Relaxed structures: LaN

In LaN, a fraction x of the La atoms was replaced by Y. Every composition used one cell of 8 atoms with 4 of these sites, and the atoms and the lattice relaxed.

LaN (Fm-3m), relaxed in MS-B86bl (VASP):
{"group": "Fm-3m", "cell": {"a": 5.302}, "sites": [["La", "4a", 0, 0, 0], ["N", "4b", 0, 0, 0.5]]}

La3YN4 (Pm-3m), unstable to distortion according to a learned potential, relaxed in r2SCAN (our DFT code):
{"group": "Pm-3m", "cell": {"a": 5.217}, "sites": [["La", "3c", 0, 0.5, 0.5], ["N", "1b", 0.5, 0.5, 0.5], ["N", "3d", 0, 0, 0.5], ["Y", "1a", 0, 0, 0]]}

La3YN4 (Pm-3m), unstable to distortion according to a learned potential, relaxed in PBEsol (our DFT code):
{"group": "Pm-3m", "cell": {"a": 5.159}, "sites": [["La", "3c", 0, 0.5, 0.5], ["N", "1b", 0.5, 0.5, 0.5], ["N", "3d", 0, 0, 0.5], ["Y", "1a", 0, 0, 0]]}

La3YN4 (Pm-3m), unstable to distortion according to a learned potential, relaxed in MS-B86bl (VASP):
{"group": "Pm-3m", "cell": {"a": 5.216}, "sites": [["La", "3c", 0, 0.5, 0.5], ["N", "1b", 0.5, 0.5, 0.5], ["N", "3d", 0, 0, 0.5], ["Y", "1a", 0, 0, 0]]}

LaYN2 (P4/mmm), relaxed in r2SCAN (our DFT code):
{"group": "P4/mmm", "cell": {"a": 3.621, "c": 5.117}, "sites": [["La", "1a", 0, 0, 0], ["N", "1b", 0, 0, 0.5], ["N", "1c", 0.5, 0.5, 0], ["Y", "1d", 0.5, 0.5, 0.5]]}

LaYN2 (P4/mmm), relaxed in WC (GPAW):
{"group": "P4/mmm", "cell": {"a": 3.583, "c": 5.076}, "sites": [["La", "1a", 0, 0, 0], ["N", "1b", 0, 0, 0.5], ["N", "1c", 0.5, 0.5, 0], ["Y", "1d", 0.5, 0.5, 0.5]]}

LaYN2 (P4/mmm), relaxed in MS-B86bl (VASP):
{"group": "P4/mmm", "cell": {"a": 3.623, "c": 5.124}, "sites": [["La", "1a", 0, 0, 0], ["N", "1b", 0, 0, 0.5], ["N", "1c", 0.5, 0.5, 0], ["Y", "1d", 0.5, 0.5, 0.5]]}

LaY3N4 (Pm-3m), relaxed in r2SCAN (our DFT code):
{"group": "Pm-3m", "cell": {"a": 5.014}, "sites": [["La", "1b", 0.5, 0.5, 0.5], ["N", "1a", 0, 0, 0], ["N", "3c", 0, 0.5, 0.5], ["Y", "3d", 0, 0, 0.5]]}

LaY3N4 (Pm-3m), relaxed in PBEsol (our DFT code):
{"group": "Pm-3m", "cell": {"a": 4.967}, "sites": [["La", "1b", 0.5, 0.5, 0.5], ["N", "1a", 0, 0, 0], ["N", "3c", 0, 0.5, 0.5], ["Y", "3d", 0, 0, 0.5]]}

LaY3N4 (Pm-3m), relaxed in MS-B86bl (VASP):
{"group": "Pm-3m", "cell": {"a": 5.023}, "sites": [["La", "1b", 0.5, 0.5, 0.5], ["N", "1a", 0, 0, 0], ["N", "3c", 0, 0.5, 0.5], ["Y", "3d", 0, 0, 0.5]]}
